Tetragonal PdPt3Ni4Ge2Ti2 from first principles

This crystal was modelled from Pd2Ni2GeSi (P4mm) by replacing Si by Ti, then replacing 75% of the Pd by Pt in an ordered pattern.

Method
Structure relaxed by r2SCAN in the program VASP. Also run on that structure: optPBE-vdW (VASP). Relaxed separately: the machine-learned potential MACE-MPA-0.

Computing times, on virtual CPUs of a shared Intel Xeon server
Method | k-points | One run
r2SCAN (VASP) | 7×7×7 | not given
r2SCAN (GPAW) | 7×7×7 | 18 min on 8 CPUs
optPBE-vdW (VASP) | 7×7×7 | not given
MACE-MPA-0 | n/a | under 1 s on 1 CPU
One run is the wall time to compute the 12-atom cell from scratch, at fixed geometry with those k-points, plus any analysis of its bands, orbitals and charges, which differs between methods.

A machine-learned potential finds that this structure, once disturbed, distorts and gains at least 91 meV per atom. The properties listed below are for a state with no moment on Ni. optPBE-vdW is a nonlocal van der Waals functional whose exchange was fitted to molecular dimers. The density of states is a broadened average over interpolated bands, and can be 20% or more from the value at the Fermi level itself. A review of the runs doubts the density of states, as the average over energy may be far from the value at the Fermi level itself, and can even change the other way.

Structure
data_PdPt3Ni4Ge2Ti2
_symmetry_space_group_name_H-M 'I4mm'
_symmetry_Int_Tables_number 107
_cell_length_a 5.171
_cell_length_b 5.171
_cell_length_c 12.558
_cell_angle_alpha 90
_cell_angle_beta 90
_cell_angle_gamma 90
loop_
_atom_site_label
_atom_site_fract_x
_atom_site_fract_y
_atom_site_fract_z
Ti1 0 0 0.1225
Ti2 0 0 0.6226
Ni1 0.25 0.25 0.4947
Ge1 0 0.5 0.3681
Pt1 0 0.5 0.1706
Pt2 0 0 0.3233
Pd1 0 0 0.823

Properties
Property | Method and value
Formation energy (eV/atom) | r2SCAN gives −0.415, MACE-MPA-0 gives −0.447
Volume per atom (Å³) | r2SCAN gives 13.99, MACE-MPA-0 gives 14.27
Density of states within 0.4 eV of E_F (states/eV per atom) | r2SCAN gives 0.45, optPBE-vdW gives 0.50

It has no band gap in r2SCAN.

Stability
At 0 K, MACE-MPA-0 finds it unstable against strain.